Relaxed structures: Pt3Au6ZnHg2

Biaxial strain was applied to Pt3Au6ZnHg2 in the (100) plane. Positive strain is tensile. Indices refer to the conventional cell of the ordered crystal (Cmm2). On the tetragonal axes of the simpler crystal in which Hg and Zn aren't told apart, (100) is of the type {110}. The atoms and the rest of the lattice relaxed, so that the only stress is the imposed one.

Pt3Au6ZnHg2 (Cmm2), relaxed in GAM (VASP):
{"group": "Cmm2", "cell": {"a": 4.22, "b": 12.746, "c": 8.185}, "sites": [["Au", "2a", 0, 0, 0.4755], ["Au", "2b", 0, 0.5, 0.7355], ["Au", "4e", 0, 0.1668, 0.7348], ["Au", "4e", 0, 0.3362, 0.4789], ["Hg", "4e", 0, 0.1631, 0.2176], ["Pt", "2a", 0, 0, 0.9794], ["Pt", "4e", 0, 0.3353, 0.9776], ["Zn", "2b", 0, 0.5, 0.1946]]}

Pt3Au6ZnHg2 (Cmm2), relaxed in HSE06 (our DFT code):
{"group": "Cmm2", "cell": {"a": 4.126, "b": 12.497, "c": 8.008}, "sites": [["Au", "2a", 0, 0, 0.4758], ["Au", "2b", 0, 0.5, 0.7346], ["Au", "4e", 0, 0.1666, 0.7347], ["Au", "4e", 0, 0.3365, 0.4799], ["Hg", "4e", 0, 0.1626, 0.22], ["Pt", "2a", 0, 0, 0.981], ["Pt", "4e", 0, 0.3344, 0.9791], ["Zn", "2b", 0, 0.5, 0.1839]]}

Pt3Au6ZnHg2 (Cmm2), relaxed in HSEsol (our DFT code):
{"group": "Cmm2", "cell": {"a": 4.078, "b": 12.397, "c": 7.894}, "sites": [["Au", "2a", 0, 0, 0.4745], ["Au", "2b", 0, 0.5, 0.7337], ["Au", "4e", 0, 0.1665, 0.7337], ["Au", "4e", 0, 0.3366, 0.4792], ["Hg", "4e", 0, 0.163, 0.2205], ["Pt", "2a", 0, 0, 0.9814], ["Pt", "4e", 0, 0.3348, 0.9789], ["Zn", "2b", 0, 0.5, 0.1885]]}

Pt3Au6ZnHg2 (Cmm2), -2% biaxial strain in the (100) plane, relaxed in r2SCAN (our DFT code):
{"group": "Cmm2", "cell": {"a": 4.226, "b": 12.144, "c": 7.973}, "sites": [["Au", "2a", 0, 0, 0.4794], ["Au", "2b", 0, 0.5, 0.7349], ["Au", "4e", 0, 0.1677, 0.7332], ["Au", "4e", 0, 0.3381, 0.477], ["Hg", "4e", 0, 0.1619, 0.2219], ["Pt", "2a", 0, 0, 0.9794], ["Pt", "4e", 0, 0.3343, 0.9798], ["Zn", "2b", 0, 0.5, 0.1852]]}

Pt3Au6ZnHg2 (Cmm2), -2% biaxial strain in the (100) plane, relaxed in PBEsol (our DFT code):
{"group": "Cmm2", "cell": {"a": 4.195, "b": 12.086, "c": 7.846}, "sites": [["Au", "2a", 0, 0, 0.4781], ["Au", "2b", 0, 0.5, 0.7333], ["Au", "4e", 0, 0.1677, 0.7322], ["Au", "4e", 0, 0.3378, 0.4762], ["Hg", "4e", 0, 0.1628, 0.2214], ["Pt", "2a", 0, 0, 0.9785], ["Pt", "4e", 0, 0.3353, 0.9789], ["Zn", "2b", 0, 0.5, 0.1954]]}

Pt3Au6ZnHg2 (Cmm2), -2% biaxial strain in the (100) plane, relaxed in GAM (VASP):
{"group": "Cmm2", "cell": {"a": 4.34, "b": 12.49, "c": 8.021}, "sites": [["Au", "2a", 0, 0, 0.4777], ["Au", "2b", 0, 0.5, 0.7347], ["Au", "4e", 0, 0.1677, 0.7337], ["Au", "4e", 0, 0.3373, 0.4764], ["Hg", "4e", 0, 0.1635, 0.2181], ["Pt", "2a", 0, 0, 0.9781], ["Pt", "4e", 0, 0.3361, 0.9786], ["Zn", "2b", 0, 0.5, 0.1984]]}

Pt3Au6ZnHg2 (Cmm2), -2% biaxial strain in the (100) plane, relaxed in HSE06 (our DFT code):
{"group": "Cmm2", "cell": {"a": 4.252, "b": 12.243, "c": 7.851}, "sites": [["Au", "2a", 0, 0, 0.4783], ["Au", "2b", 0, 0.5, 0.7345], ["Au", "4e", 0, 0.1675, 0.7332], ["Au", "4e", 0, 0.3378, 0.4771], ["Hg", "4e", 0, 0.1633, 0.2201], ["Pt", "2a", 0, 0, 0.9801], ["Pt", "4e", 0, 0.335, 0.9798], ["Zn", "2b", 0, 0.5, 0.1895]]}

Pt3Au6ZnHg2 (Cmm2), -2% biaxial strain in the (100) plane, relaxed in HSEsol (our DFT code):
{"group": "Cmm2", "cell": {"a": 4.207, "b": 12.147, "c": 7.737}, "sites": [["Au", "2a", 0, 0, 0.4774], ["Au", "2b", 0, 0.5, 0.7335], ["Au", "4e", 0, 0.1675, 0.7324], ["Au", "4e", 0, 0.3378, 0.4765], ["Hg", "4e", 0, 0.1636, 0.2206], ["Pt", "2a", 0, 0, 0.9802], ["Pt", "4e", 0, 0.3354, 0.9796], ["Zn", "2b", 0, 0.5, 0.1935]]}

Pt3Au6ZnHg2 (Cmm2), -1% biaxial strain in the (100) plane, relaxed in r2SCAN (our DFT code):
{"group": "Cmm2", "cell": {"a": 4.159, "b": 12.268, "c": 8.054}, "sites": [["Au", "2a", 0, 0, 0.4783], ["Au", "2b", 0, 0.5, 0.7348], ["Au", "4e", 0, 0.1671, 0.7341], ["Au", "4e", 0, 0.3371, 0.4787], ["Hg", "4e", 0, 0.1614, 0.2218], ["Pt", "2a", 0, 0, 0.9796], ["Pt", "4e", 0, 0.334, 0.9795], ["Zn", "2b", 0, 0.5, 0.1815]]}

Pt3Au6ZnHg2 (Cmm2), -1% biaxial strain in the (100) plane, relaxed in PBEsol (our DFT code):
{"group": "Cmm2", "cell": {"a": 4.126, "b": 12.21, "c": 7.926}, "sites": [["Au", "2a", 0, 0, 0.4765], ["Au", "2b", 0, 0.5, 0.7334], ["Au", "4e", 0, 0.167, 0.7329], ["Au", "4e", 0, 0.337, 0.4779], ["Hg", "4e", 0, 0.1625, 0.2214], ["Pt", "2a", 0, 0, 0.9794], ["Pt", "4e", 0, 0.3348, 0.9783], ["Zn", "2b", 0, 0.5, 0.1924]]}

Pt3Au6ZnHg2 (Cmm2), -1% biaxial strain in the (100) plane, relaxed in GAM (VASP):
{"group": "Cmm2", "cell": {"a": 4.281, "b": 12.618, "c": 8.103}, "sites": [["Au", "2a", 0, 0, 0.4765], ["Au", "2b", 0, 0.5, 0.7351], ["Au", "4e", 0, 0.1671, 0.7343], ["Au", "4e", 0, 0.3367, 0.4778], ["Hg", "4e", 0, 0.1634, 0.2178], ["Pt", "2a", 0, 0, 0.9789], ["Pt", "4e", 0, 0.3356, 0.978], ["Zn", "2b", 0, 0.5, 0.1962]]}

Pt3Au6ZnHg2 (Cmm2), -1% biaxial strain in the (100) plane, relaxed in HSE06 (our DFT code):
{"group": "Cmm2", "cell": {"a": 4.186, "b": 12.368, "c": 7.931}, "sites": [["Au", "2a", 0, 0, 0.477], ["Au", "2b", 0, 0.5, 0.7347], ["Au", "4e", 0, 0.1669, 0.734], ["Au", "4e", 0, 0.3371, 0.4787], ["Hg", "4e", 0, 0.163, 0.22], ["Pt", "2a", 0, 0, 0.9808], ["Pt", "4e", 0, 0.3345, 0.9794], ["Zn", "2b", 0, 0.5, 0.186]]}

Pt3Au6ZnHg2 (Cmm2), -1% biaxial strain in the (100) plane, relaxed in HSEsol (our DFT code):
{"group": "Cmm2", "cell": {"a": 4.14, "b": 12.271, "c": 7.816}, "sites": [["Au", "2a", 0, 0, 0.4759], ["Au", "2b", 0, 0.5, 0.7337], ["Au", "4e", 0, 0.1669, 0.7332], ["Au", "4e", 0, 0.3371, 0.478], ["Hg", "4e", 0, 0.1633, 0.2205], ["Pt", "2a", 0, 0, 0.981], ["Pt", "4e", 0, 0.335, 0.9792], ["Zn", "2b", 0, 0.5, 0.1904]]}

Pt3Au6ZnHg2 (Cmm2), +1% biaxial strain in the (100) plane, relaxed in r2SCAN (our DFT code):
{"group": "Cmm2", "cell": {"a": 4.037, "b": 12.515, "c": 8.217}, "sites": [["Au", "2a", 0, 0, 0.4753], ["Au", "2b", 0, 0.5, 0.7342], ["Au", "4e", 0, 0.1665, 0.7357], ["Au", "4e", 0, 0.3359, 0.4815], ["Hg", "4e", 0, 0.1602, 0.2224], ["Pt", "2a", 0, 0, 0.9789], ["Pt", "4e", 0, 0.3334, 0.9796], ["Zn", "2b", 0, 0.5, 0.1761]]}

Pt3Au6ZnHg2 (Cmm2), +1% biaxial strain in the (100) plane, relaxed in PBEsol (our DFT code):
{"group": "Cmm2", "cell": {"a": 4.002, "b": 12.456, "c": 8.086}, "sites": [["Au", "2a", 0, 0, 0.4733], ["Au", "2b", 0, 0.5, 0.7332], ["Au", "4e", 0, 0.1663, 0.734], ["Au", "4e", 0, 0.3359, 0.4803], ["Hg", "4e", 0, 0.1617, 0.2216], ["Pt", "2a", 0, 0, 0.9799], ["Pt", "4e", 0, 0.3343, 0.978], ["Zn", "2b", 0, 0.5, 0.1885]]}

Pt3Au6ZnHg2 (Cmm2), +1% biaxial strain in the (100) plane, relaxed in GAM (VASP):
{"group": "Cmm2", "cell": {"a": 4.162, "b": 12.873, "c": 8.267}, "sites": [["Au", "2a", 0, 0, 0.4742], ["Au", "2b", 0, 0.5, 0.7355], ["Au", "4e", 0, 0.1666, 0.7351], ["Au", "4e", 0, 0.3358, 0.4799], ["Hg", "4e", 0, 0.1629, 0.2176], ["Pt", "2a", 0, 0, 0.9799], ["Pt", "4e", 0, 0.3352, 0.9772], ["Zn", "2b", 0, 0.5, 0.1935]]}

Pt3Au6ZnHg2 (Cmm2), +1% biaxial strain in the (100) plane, relaxed in HSE06 (our DFT code):
{"group": "Cmm2", "cell": {"a": 4.064, "b": 12.618, "c": 8.091}, "sites": [["Au", "2a", 0, 0, 0.4742], ["Au", "2b", 0, 0.5, 0.7343], ["Au", "4e", 0, 0.1663, 0.7353], ["Au", "4e", 0, 0.3361, 0.4809], ["Hg", "4e", 0, 0.1622, 0.2201], ["Pt", "2a", 0, 0, 0.9809], ["Pt", "4e", 0, 0.3343, 0.9791], ["Zn", "2b", 0, 0.5, 0.1824]]}

Pt3Au6ZnHg2 (Cmm2), +1% biaxial strain in the (100) plane, relaxed in HSEsol (our DFT code):
{"group": "Cmm2", "cell": {"a": 4.017, "b": 12.519, "c": 7.974}, "sites": [["Au", "2a", 0, 0, 0.4729], ["Au", "2b", 0, 0.5, 0.7335], ["Au", "4e", 0, 0.1663, 0.7342], ["Au", "4e", 0, 0.3362, 0.4802], ["Hg", "4e", 0, 0.1627, 0.2206], ["Pt", "2a", 0, 0, 0.9815], ["Pt", "4e", 0, 0.3346, 0.9788], ["Zn", "2b", 0, 0.5, 0.1871]]}

Pt3Au6ZnHg2 (Cmm2), +2% biaxial strain in the (100) plane, relaxed in r2SCAN (our DFT code):
{"group": "Cmm2", "cell": {"a": 3.976, "b": 12.639, "c": 8.298}, "sites": [["Au", "2a", 0, 0, 0.4733], ["Au", "2b", 0, 0.5, 0.7332], ["Au", "4e", 0, 0.1664, 0.7366], ["Au", "4e", 0, 0.3355, 0.4827], ["Hg", "4e", 0, 0.1598, 0.2226], ["Pt", "2a", 0, 0, 0.9782], ["Pt", "4e", 0, 0.3335, 0.9799], ["Zn", "2b", 0, 0.5, 0.1746]]}

Pt3Au6ZnHg2 (Cmm2), +2% biaxial strain in the (100) plane, relaxed in PBEsol (our DFT code):
{"group": "Cmm2", "cell": {"a": 3.937, "b": 12.58, "c": 8.166}, "sites": [["Au", "2a", 0, 0, 0.4712], ["Au", "2b", 0, 0.5, 0.7326], ["Au", "4e", 0, 0.1661, 0.7346], ["Au", "4e", 0, 0.3355, 0.4813], ["Hg", "4e", 0, 0.1614, 0.2218], ["Pt", "2a", 0, 0, 0.9798], ["Pt", "4e", 0, 0.3343, 0.978], ["Zn", "2b", 0, 0.5, 0.1875]]}

Pt3Au6ZnHg2 (Cmm2), +2% biaxial strain in the (100) plane, relaxed in GAM (VASP):
{"group": "Cmm2", "cell": {"a": 4.105, "b": 13.0, "c": 8.348}, "sites": [["Au", "2a", 0, 0, 0.4731], ["Au", "2b", 0, 0.5, 0.7355], ["Au", "4e", 0, 0.1664, 0.7355], ["Au", "4e", 0, 0.3355, 0.4806], ["Hg", "4e", 0, 0.1626, 0.2175], ["Pt", "2a", 0, 0, 0.9803], ["Pt", "4e", 0, 0.3351, 0.9769], ["Zn", "2b", 0, 0.5, 0.1927]]}

Pt3Au6ZnHg2 (Cmm2), +2% biaxial strain in the (100) plane, relaxed in HSE06 (our DFT code):
{"group": "Cmm2", "cell": {"a": 4.003, "b": 12.743, "c": 8.171}, "sites": [["Au", "2a", 0, 0, 0.4724], ["Au", "2b", 0, 0.5, 0.7337], ["Au", "4e", 0, 0.1663, 0.7358], ["Au", "4e", 0, 0.3357, 0.4818], ["Hg", "4e", 0, 0.1619, 0.2203], ["Pt", "2a", 0, 0, 0.9808], ["Pt", "4e", 0, 0.3344, 0.9791], ["Zn", "2b", 0, 0.5, 0.1817]]}

Pt3Au6ZnHg2 (Cmm2), +2% biaxial strain in the (100) plane, relaxed in HSEsol (our DFT code):
{"group": "Cmm2", "cell": {"a": 3.955, "b": 12.643, "c": 8.053}, "sites": [["Au", "2a", 0, 0, 0.471], ["Au", "2b", 0, 0.5, 0.7329], ["Au", "4e", 0, 0.1661, 0.7347], ["Au", "4e", 0, 0.3358, 0.4811], ["Hg", "4e", 0, 0.1624, 0.2208], ["Pt", "2a", 0, 0, 0.9815], ["Pt", "4e", 0, 0.3346, 0.9788], ["Zn", "2b", 0, 0.5, 0.1866]]}

Pt3Au6ZnHg2 (Cmm2), +2% biaxial strain in the (100) plane, other dimensions held, relaxed in r2SCAN (our DFT code):
{"group": "Cmm2", "cell": {"a": 4.098, "b": 12.639, "c": 8.298}, "sites": [["Au", "2a", 0, 0, 0.4802], ["Au", "2b", 0, 0.5, 0.7354], ["Au", "4e", 0, 0.1666, 0.7373], ["Au", "4e", 0, 0.3355, 0.4841], ["Hg", "4e", 0, 0.1588, 0.2229], ["Pt", "2a", 0, 0, 0.9763], ["Pt", "4e", 0, 0.332, 0.9798], ["Zn", "2b", 0, 0.5, 0.1628]]}

Pt3Au6ZnHg2 (Cmm2), +2% biaxial strain in the (100) plane, other dimensions held, relaxed in PBEsol (our DFT code):
{"group": "Cmm2", "cell": {"a": 4.063, "b": 12.58, "c": 8.166}, "sites": [["Au", "2a", 0, 0, 0.4769], ["Au", "2b", 0, 0.5, 0.7343], ["Au", "4e", 0, 0.1664, 0.7354], ["Au", "4e", 0, 0.3357, 0.4824], ["Hg", "4e", 0, 0.1608, 0.2218], ["Pt", "2a", 0, 0, 0.978], ["Pt", "4e", 0, 0.3336, 0.978], ["Zn", "2b", 0, 0.5, 0.1782]]}

Pt3Au6ZnHg2 (Cmm2), +2% biaxial strain in the (100) plane, other dimensions held, relaxed in GAM (VASP):
{"group": "Cmm2", "cell": {"a": 4.22, "b": 13.0, "c": 8.348}, "sites": [["Au", "2a", 0, 0, 0.4759], ["Au", "2b", 0, 0.5, 0.7371], ["Au", "4e", 0, 0.1666, 0.7365], ["Au", "4e", 0, 0.3359, 0.4811], ["Hg", "4e", 0, 0.1626, 0.2164], ["Pt", "2a", 0, 0, 0.9793], ["Pt", "4e", 0, 0.3352, 0.9771], ["Zn", "2b", 0, 0.5, 0.1883]]}

Pt3Au6ZnHg2 (Cmm2), +2% biaxial strain in the (100) plane, other dimensions held, relaxed in HSE06 (our DFT code):
{"group": "Cmm2", "cell": {"a": 4.126, "b": 12.743, "c": 8.171}, "sites": [["Au", "2a", 0, 0, 0.4782], ["Au", "2b", 0, 0.5, 0.7357], ["Au", "4e", 0, 0.1664, 0.7369], ["Au", "4e", 0, 0.3358, 0.4831], ["Hg", "4e", 0, 0.1613, 0.2197], ["Pt", "2a", 0, 0, 0.9793], ["Pt", "4e", 0, 0.3335, 0.9792], ["Zn", "2b", 0, 0.5, 0.1718]]}

Pt3Au6ZnHg2 (Cmm2), +2% biaxial strain in the (100) plane, other dimensions held, relaxed in HSEsol (our DFT code):
{"group": "Cmm2", "cell": {"a": 4.078, "b": 12.643, "c": 8.053}, "sites": [["Au", "2a", 0, 0, 0.4763], ["Au", "2b", 0, 0.5, 0.7347], ["Au", "4e", 0, 0.1663, 0.7357], ["Au", "4e", 0, 0.336, 0.4822], ["Hg", "4e", 0, 0.162, 0.2203], ["Pt", "2a", 0, 0, 0.9801], ["Pt", "4e", 0, 0.334, 0.9789], ["Zn", "2b", 0, 0.5, 0.1776]]}
